Relaxed structures: O2BrF

Hydrostatic pressure was applied to O2BrF. The atoms and the lattice relaxed at each pressure.

O2BrF (Cc), relaxed in HSE06+D3 (VASP):
{"group": "Cc", "cell": {"a": 9.218, "b": 5.263, "c": 6.493, "beta": 118.34}, "sites": [["Br", "4a", 0.0093, 0.2299, 0.0189], ["F", "4a", 0.1238, 0.3886, 0.8929], ["O", "4a", 0.3416, 0.1139, 0.398], ["O", "4a", 0.483, 0.4588, 0.896]]}

O2BrF (Cc), relaxed in rev-vdW-DF2 (VASP):
{"group": "Cc", "cell": {"a": 9.047, "b": 5.122, "c": 6.354, "beta": 118.59}, "sites": [["Br", "4a", 0.009, 0.2332, 0.0239], ["F", "4a", 0.1346, 0.3968, 0.8899], ["O", "4a", 0.3359, 0.0961, 0.3959], ["O", "4a", 0.4783, 0.446, 0.896]]}

O2BrF (Cc), relaxed in r2SCAN+D3(BJ) (VASP):
{"group": "Cc", "cell": {"a": 8.964, "b": 5.095, "c": 6.343, "beta": 118.46}, "sites": [["Br", "4a", 0.009, 0.2335, 0.0229], ["F", "4a", 0.1334, 0.3921, 0.8916], ["O", "4a", 0.3373, 0.0961, 0.3945], ["O", "4a", 0.478, 0.4486, 0.8967]]}

O2BrF (Cc), relaxed in vdW-DF-cx (SIESTA):
{"group": "Cc", "cell": {"a": 8.887, "b": 5.004, "c": 6.089, "beta": 120.1}, "sites": [["Br", "4a", 0.0102, 0.2367, 0.0301], ["F", "4a", 0.143, 0.3983, 0.8877], ["O", "4a", 0.3316, 0.0767, 0.3917], ["O", "4a", 0.4729, 0.4344, 0.8961]]}

O2BrF (Cc), at 1 GPa, relaxed in HSE06+D3 (VASP):
{"group": "Cc", "cell": {"a": 8.944, "b": 5.12, "c": 6.333, "beta": 118.14}, "sites": [["Br", "4a", 0.0097, 0.231, 0.0217], ["F", "4a", 0.1299, 0.3864, 0.8915], ["O", "4a", 0.3397, 0.1028, 0.3972], ["O", "4a", 0.4784, 0.4519, 0.8953]]}

O2BrF (Cc), at 1 GPa, relaxed in rev-vdW-DF2 (VASP):
{"group": "Cc", "cell": {"a": 8.871, "b": 5.019, "c": 6.221, "beta": 118.73}, "sites": [["Br", "4a", 0.0095, 0.2332, 0.0268], ["F", "4a", 0.139, 0.3946, 0.8892], ["O", "4a", 0.3344, 0.0886, 0.395], ["O", "4a", 0.4748, 0.4402, 0.8947]]}

O2BrF (Cc), at 1 GPa, relaxed in r2SCAN+D3(BJ) (VASP):
{"group": "Cc", "cell": {"a": 8.789, "b": 5.002, "c": 6.223, "beta": 118.47}, "sites": [["Br", "4a", 0.0093, 0.2339, 0.0252], ["F", "4a", 0.1377, 0.3903, 0.8912], ["O", "4a", 0.3357, 0.0891, 0.3931], ["O", "4a", 0.475, 0.4436, 0.8962]]}

O2BrF (Cc), at 1 GPa, relaxed in vdW-DF-cx (SIESTA):
{"group": "Cc", "cell": {"a": 8.793, "b": 4.944, "c": 6.003, "beta": 120.25}, "sites": [["Br", "4a", 0.0107, 0.2365, 0.0326], ["F", "4a", 0.1453, 0.3975, 0.8872], ["O", "4a", 0.3308, 0.0728, 0.3912], ["O", "4a", 0.4709, 0.4309, 0.8948]]}

O2BrF (Cc), at 2 GPa, relaxed in HSE06+D3 (VASP):
{"group": "Cc", "cell": {"a": 8.795, "b": 5.033, "c": 6.224, "beta": 118.21}, "sites": [["Br", "4a", 0.0102, 0.2315, 0.024], ["F", "4a", 0.1333, 0.3852, 0.8908], ["O", "4a", 0.3384, 0.0966, 0.3962], ["O", "4a", 0.4758, 0.4476, 0.8946]]}

O2BrF (Cc), at 2 GPa, relaxed in rev-vdW-DF2 (VASP):
{"group": "Cc", "cell": {"a": 8.757, "b": 4.954, "c": 6.119, "beta": 118.87}, "sites": [["Br", "4a", 0.01, 0.2332, 0.0292], ["F", "4a", 0.1417, 0.3934, 0.8885], ["O", "4a", 0.3334, 0.0841, 0.3941], ["O", "4a", 0.4726, 0.4364, 0.8939]]}

O2BrF (Cc), at 2 GPa, relaxed in r2SCAN+D3(BJ) (VASP):
{"group": "Cc", "cell": {"a": 8.676, "b": 4.942, "c": 6.129, "beta": 118.53}, "sites": [["Br", "4a", 0.0095, 0.2343, 0.0272], ["F", "4a", 0.1404, 0.3892, 0.8907], ["O", "4a", 0.3346, 0.0846, 0.3919], ["O", "4a", 0.4731, 0.4402, 0.896]]}

O2BrF (Cc), at 2 GPa, relaxed in vdW-DF-cx (SIESTA):
{"group": "Cc", "cell": {"a": 8.709, "b": 4.902, "c": 5.926, "beta": 120.28}, "sites": [["Br", "4a", 0.011, 0.2364, 0.0347], ["F", "4a", 0.1473, 0.3963, 0.8865], ["O", "4a", 0.3301, 0.0699, 0.3901], ["O", "4a", 0.4693, 0.4281, 0.8943]]}

O2BrF (Cc), at 3 GPa, relaxed in HSE06+D3 (VASP):
{"group": "Cc", "cell": {"a": 8.685, "b": 4.971, "c": 6.137, "beta": 118.3}, "sites": [["Br", "4a", 0.0105, 0.232, 0.0258], ["F", "4a", 0.1357, 0.3848, 0.8904], ["O", "4a", 0.3373, 0.0923, 0.3952], ["O", "4a", 0.4741, 0.4445, 0.8943]]}

O2BrF (Cc), at 3 GPa, relaxed in rev-vdW-DF2 (VASP):
{"group": "Cc", "cell": {"a": 8.674, "b": 4.906, "c": 6.037, "beta": 119.03}, "sites": [["Br", "4a", 0.0104, 0.2332, 0.0313], ["F", "4a", 0.1437, 0.3924, 0.8878], ["O", "4a", 0.3326, 0.0808, 0.3935], ["O", "4a", 0.471, 0.4335, 0.8931]]}

O2BrF (Cc), at 3 GPa, relaxed in r2SCAN+D3(BJ) (VASP):
{"group": "Cc", "cell": {"a": 8.593, "b": 4.896, "c": 6.054, "beta": 118.64}, "sites": [["Br", "4a", 0.0098, 0.2345, 0.0289], ["F", "4a", 0.1424, 0.3884, 0.8903], ["O", "4a", 0.3337, 0.0813, 0.3909], ["O", "4a", 0.4717, 0.4376, 0.8957]]}

O2BrF (Cc), at 3 GPa, relaxed in vdW-DF-cx (SIESTA):
{"group": "Cc", "cell": {"a": 8.653, "b": 4.866, "c": 5.865, "beta": 120.5}, "sites": [["Br", "4a", 0.0116, 0.2364, 0.0368], ["F", "4a", 0.1488, 0.3952, 0.886], ["O", "4a", 0.3297, 0.0671, 0.3898], ["O", "4a", 0.4676, 0.4261, 0.8931]]}
